Computed properties of RbKHgP (P63mc)

RbKHgP was modelled from RbKNaSb (P63mc) by replacing Sb by P, then replacing Na by Hg.

We optimised the atoms and lattice with plane-wave PBEsol in our DFT code, keeping the symmetry. For comparison we relaxed it with the hybrid HSE06 (our DFT code), the machine-learned potential PET-OMat-S and r2SCAN (GPAW).

Computing times, on virtual CPUs of a shared AMD EPYC server
Method | k-points | One run
PBEsol (our DFT code) | 8×8×3 | 24 s on 1 CPU
r2SCAN (GPAW) | 8×8×3 | not given
HSE06 (our DFT code) | 8×8×3 | 48 s on 6 CPUs
HISS (our DFT code) | 8×8×3 | 60 s on 6 CPUs
PET-OMat-S | n/a | under 1 s on 1 CPU
One run is the wall time to compute the 8-atom cell from scratch, at fixed geometry with those k-points, plus any analysis of its bands, orbitals and charges, which differs between methods.

A machine-learned potential finds that this structure, once disturbed, distorts and gains at least 119 meV per atom. The formation energy's elemental references include orthorhombic P. HSE06 tends to make a metal's bands too wide and its moments too large, so a GGA is often nearer to measurement. The density of states is a broadened average over interpolated bands, and can be 20% or more from the value at the Fermi level itself.

Formation energy (eV/atom): PBEsol gives −0.118, HSE06 gives −0.088, PET-OMat-S gives −0.144, r2SCAN gives −0.195
Volume per atom (Å³): PBEsol gives 30.30, HSE06 gives 32.54, PET-OMat-S gives 32.83, r2SCAN gives 31.44
Density of states at E_F (states/eV per atom): PBEsol gives 0.74, HSE06 gives 0.53, r2SCAN gives 0.73
Highest phonon at Γ (cm⁻¹): PBEsol gives 135, HSE06 gives 142, PET-OMat-S gives 153, r2SCAN gives 142

It has no band gap in PBEsol. It has none in HSE06 or HISS either.

At 0 K, PBEsol finds it unstable, with imaginary vibration at the zone centre (down to 36i cm⁻¹).

The crystal is hexagonal (P63mc). Its primitive cell in POSCAR format:
RbKHgP
1.0
5.1073 0 0
-2.5536 4.423 0
0 0 10.7309
Hg K Rb P
2 2 2 2
Direct
0 0 0.1823
0 0 0.6823
0.3333 0.6667 0.3247
0.6667 0.3333 0.8247
0.3333 0.6667 0.9958
0.6667 0.3333 0.4958
0.3333 0.6667 0.6609
0.6667 0.3333 0.1609